Relaxed structures: TiCo2Pt

Biaxial strain was applied to TiCo2Pt in the (001) plane. Positive strain is tensile. The atoms and the rest of the lattice relaxed, so that the only stress is the imposed one.

TiCo2Pt (P4/mmm), spin-polarized, relaxed in r2SCAN (our DFT code) (doubtful):
{"group": "P4/mmm", "cell": {"a": 3.693, "c": 3.784}, "sites": [["Co", "2e", 0, 0.5, 0.5], ["Pt", "1c", 0.5, 0.5, 0], ["Ti", "1a", 0, 0, 0]]}

TiCo2Pt (P4/mmm), spin-polarized, relaxed in mBEEF (VASP) (doubtful):
{"group": "P4/mmm", "cell": {"a": 3.658, "c": 3.836}, "sites": [["Co", "2e", 0, 0.5, 0.5], ["Pt", "1c", 0.5, 0.5, 0], ["Ti", "1a", 0, 0, 0]]}

TiCo2Pt (P4/mmm), spin-polarized, relaxed in r2SCAN+rVV10 (our DFT code) (doubtful):
{"group": "P4/mmm", "cell": {"a": 3.683, "c": 3.768}, "sites": [["Co", "2e", 0, 0.5, 0.5], ["Pt", "1c", 0.5, 0.5, 0], ["Ti", "1a", 0, 0, 0]]}

TiCo2Pt (P4/mmm), -0.75% biaxial strain in the (001) plane, spin-polarized, relaxed in r2SCAN (our DFT code) (doubtful):
{"group": "P4/mmm", "cell": {"a": 3.665, "c": 3.814}, "sites": [["Co", "2e", 0, 0.5, 0.5], ["Pt", "1c", 0.5, 0.5, 0], ["Ti", "1a", 0, 0, 0]]}

TiCo2Pt (P4/mmm), -0.75% biaxial strain in the (001) plane, spin-polarized, relaxed in PBEsol (our DFT code) (doubtful: the cells may be in different spin or electronic states, so their differences needn't come from the stated change):
{"group": "P4/mmm", "cell": {"a": 3.669, "c": 3.619}, "sites": [["Co", "2e", 0, 0.5, 0.5], ["Pt", "1c", 0.5, 0.5, 0], ["Ti", "1a", 0, 0, 0]]}

TiCo2Pt (P4/mmm), -0.75% biaxial strain in the (001) plane, spin-polarized, relaxed in mBEEF (VASP) (doubtful):
{"group": "P4/mmm", "cell": {"a": 3.631, "c": 3.865}, "sites": [["Co", "2e", 0, 0.5, 0.5], ["Pt", "1c", 0.5, 0.5, 0], ["Ti", "1a", 0, 0, 0]]}

TiCo2Pt (P4/mmm), -0.75% biaxial strain in the (001) plane, spin-polarized, relaxed in r2SCAN+rVV10 (our DFT code) (doubtful):
{"group": "P4/mmm", "cell": {"a": 3.655, "c": 3.798}, "sites": [["Co", "2e", 0, 0.5, 0.5], ["Pt", "1c", 0.5, 0.5, 0], ["Ti", "1a", 0, 0, 0]]}

TiCo2Pt (P4/mmm), -1.5% biaxial strain in the (001) plane, spin-polarized, relaxed in r2SCAN (our DFT code) (doubtful):
{"group": "P4/mmm", "cell": {"a": 3.638, "c": 3.845}, "sites": [["Co", "2e", 0, 0.5, 0.5], ["Pt", "1c", 0.5, 0.5, 0], ["Ti", "1a", 0, 0, 0]]}

TiCo2Pt (P4/mmm), -1.5% biaxial strain in the (001) plane, spin-polarized, relaxed in mBEEF (VASP) (doubtful):
{"group": "P4/mmm", "cell": {"a": 3.603, "c": 3.892}, "sites": [["Co", "2e", 0, 0.5, 0.5], ["Pt", "1c", 0.5, 0.5, 0], ["Ti", "1a", 0, 0, 0]]}

TiCo2Pt (P4/mmm), -1.5% biaxial strain in the (001) plane, spin-polarized, relaxed in r2SCAN+rVV10 (our DFT code) (doubtful):
{"group": "P4/mmm", "cell": {"a": 3.628, "c": 3.829}, "sites": [["Co", "2e", 0, 0.5, 0.5], ["Pt", "1c", 0.5, 0.5, 0], ["Ti", "1a", 0, 0, 0]]}

TiCo2Pt (P4/mmm), -2.25% biaxial strain in the (001) plane, spin-polarized, relaxed in r2SCAN (our DFT code) (doubtful):
{"group": "P4/mmm", "cell": {"a": 3.61, "c": 3.88}, "sites": [["Co", "2e", 0, 0.5, 0.5], ["Pt", "1c", 0.5, 0.5, 0], ["Ti", "1a", 0, 0, 0]]}

TiCo2Pt (P4/mmm), -2.25% biaxial strain in the (001) plane, spin-polarized, relaxed in PBEsol (our DFT code) (doubtful: the cells may be in different spin or electronic states, so their differences needn't come from the stated change):
{"group": "P4/mmm", "cell": {"a": 3.614, "c": 3.669}, "sites": [["Co", "2e", 0, 0.5, 0.5], ["Pt", "1c", 0.5, 0.5, 0], ["Ti", "1a", 0, 0, 0]]}

TiCo2Pt (P4/mmm), -2.25% biaxial strain in the (001) plane, spin-polarized, relaxed in mBEEF (VASP) (doubtful):
{"group": "P4/mmm", "cell": {"a": 3.576, "c": 3.917}, "sites": [["Co", "2e", 0, 0.5, 0.5], ["Pt", "1c", 0.5, 0.5, 0], ["Ti", "1a", 0, 0, 0]]}

TiCo2Pt (P4/mmm), -2.25% biaxial strain in the (001) plane, spin-polarized, relaxed in r2SCAN+rVV10 (our DFT code) (doubtful):
{"group": "P4/mmm", "cell": {"a": 3.6, "c": 3.864}, "sites": [["Co", "2e", 0, 0.5, 0.5], ["Pt", "1c", 0.5, 0.5, 0], ["Ti", "1a", 0, 0, 0]]}

TiCo2Pt (P4/mmm), -2.25% biaxial strain in the (001) plane, other dimensions held, spin-polarized, relaxed in r2SCAN (our DFT code) (doubtful):
{"group": "P4/mmm", "cell": {"a": 3.61, "c": 3.784}, "sites": [["Co", "2e", 0, 0.5, 0.5], ["Pt", "1c", 0.5, 0.5, 0], ["Ti", "1a", 0, 0, 0]]}

TiCo2Pt (P4/mmm), -2.25% biaxial strain in the (001) plane, other dimensions held, spin-polarized, relaxed in PBEsol (our DFT code) (doubtful: the cells may be in different spin or electronic states, so their differences needn't come from the stated change):
{"group": "P4/mmm", "cell": {"a": 3.614, "c": 3.627}, "sites": [["Co", "2e", 0, 0.5, 0.5], ["Pt", "1c", 0.5, 0.5, 0], ["Ti", "1a", 0, 0, 0]]}

TiCo2Pt (P4/mmm), -2.25% biaxial strain in the (001) plane, other dimensions held, spin-polarized, relaxed in mBEEF (VASP) (doubtful):
{"group": "P4/mmm", "cell": {"a": 3.576, "c": 3.836}, "sites": [["Co", "2e", 0, 0.5, 0.5], ["Pt", "1c", 0.5, 0.5, 0], ["Ti", "1a", 0, 0, 0]]}

TiCo2Pt (P4/mmm), -2.25% biaxial strain in the (001) plane, other dimensions held, spin-polarized, relaxed in r2SCAN+rVV10 (our DFT code) (doubtful):
{"group": "P4/mmm", "cell": {"a": 3.6, "c": 3.768}, "sites": [["Co", "2e", 0, 0.5, 0.5], ["Pt", "1c", 0.5, 0.5, 0], ["Ti", "1a", 0, 0, 0]]}
